Crystal record: ZrTaSiGe (Pmmm)

ZrTaSiGe was modelled from TiTaSiGe (Pmm2; itself made from TiSi by substitution) by replacing Ti by Zr.

The geometry is from PBE (VASP, 500 eV cutoff) under symmetry constraints. Values from the machine-learned potential PET-OMAD-S follow a separate relaxation.

Computing times, on virtual CPUs of a shared server
Method | k-points | One run
PBE (VASP) | 11×5×9 | 3.4 min on 2 CPUs
PET-OMAD-S | n/a | under 1 s on 1 CPU
One run is the wall time to compute the 8-atom cell from scratch, at fixed geometry with those k-points, plus any analysis of its bands, orbitals and charges, which differs between methods.

A machine-learned potential finds that this structure, once disturbed, distorts and gains at least 185 meV per atom. The density of states is a broadened average over interpolated bands, and can be 20% or more from the value at the Fermi level itself.

The crystal is orthorhombic (Pmmm). Its primitive cell in POSCAR format:
ZrTaSiGe
1.0
-3.7813 0 0
0 0 -7.6185
0 -4.8868 0
Si Zr Ge Ta
2 2 2 2
Direct
0 0.755 0.5508
0 0.245 0.5508
0.5 0.5 0.5508
0 0 0.0508
0.5 0.2538 0.0508
0.5 0.7462 0.0508
0 0.5 0.0508
0.5 0 0.5508

Property | PBE | PET-OMAD-S
Formation energy (eV/atom) | −0.345 | −0.418
Volume per atom (Å³) | 17.60 | 17.03
Density of states at E_F (states/eV per atom) | 0.45 | n/a

It has no band gap in PBE, and the states at the Fermi level are mainly Ta d and Zr d.

At 0 K, PET-OMAD-S finds it unstable against strain.